Crystal record: ZrFeH2 (Cmcm)

ZrFeH2 was derived from TiFeH2 (P2/m) by relaxing it anew from a structure of space group P2/m, then replacing Ti by Zr.

GPAW relaxed the cell in PBE, with GPAW's PBE PAW data sets, plane waves to 550 eV, Gaussian smearing of 0.1 eV. That geometry also served for r2SCAN (VASP). A copy was also relaxed with the machine-learned potential MACE-MPA-0.

Computing times, on virtual CPUs of a shared server
Method | k-points | One run
PBE (GPAW) | 7×7×6 | 3.4 min on 8 CPUs
r2SCAN (VASP) | 7×7×6 | not given
MACE-MPA-0 | n/a | under 1 s on 1 CPU
One run is the wall time to compute the 16-atom cell from scratch, at fixed geometry with those k-points, plus any analysis of its bands, orbitals and charges, which differs between methods.

To within 0.02 Å, the relaxed crystal has the higher symmetry Cmmm. A machine-learned potential finds that this structure, once disturbed, distorts and gains at least 37 meV per atom. In a test of crystals so near a higher symmetry, about one in twenty had stopped over 1 meV per atom short of its minimum. The density of states is a broadened average over interpolated bands, and can be 20% or more from the value at the Fermi level itself. Bulk ZrFeH2 was computed with one antiparallel order, which can lower its symmetry. At its relaxed geometry under PBE, the parallel order ends about 140 meV per magnetic atom higher, and no other order was tried.

The crystal is orthorhombic (Cmcm). Its primitive cell in fractional coordinates:
a, b, c = 4.91, 4.91, 6.083 Å; α, β, γ = 90°, 90°, 97.29°
H 0.9999 0 0
H 0.4997 0.9997 0
H 0 0.5 0.25
H 0.5 0.4999 0
H 0.0001 0 0.5
H 0.5003 0.0003 0.5
H 0 0.5 0.75
H 0.5 0.5001 0.5
Zr 0.725 0.775 0.25
Zr 0.275 0.225 0.25
Zr 0.725 0.775 0.75
Zr 0.275 0.225 0.75
Fe 0.7875 0.2875 0
Fe 0.2126 0.7126 0
Fe 0.7874 0.2874 0.5
Fe 0.2125 0.7125 0.5

At 0 K, MACE-MPA-0 finds it unstable, with imaginary vibration at the zone centre (down to 292i cm⁻¹).

Method | Formation energy (eV/atom) | Volume per atom (Å³) | Bulk modulus (GPa) | Density of states within 0.4 eV of E_F (states/eV per atom)
PBE | −0.255 | 9.09 | n/a | 0.46
MACE-MPA-0 | −0.267 | 9.03 | 167 | n/a
r2SCAN | n/a | n/a | n/a | 0.34

It has no band gap in PBE, and the states at the Fermi level are mainly Fe d and Zr d.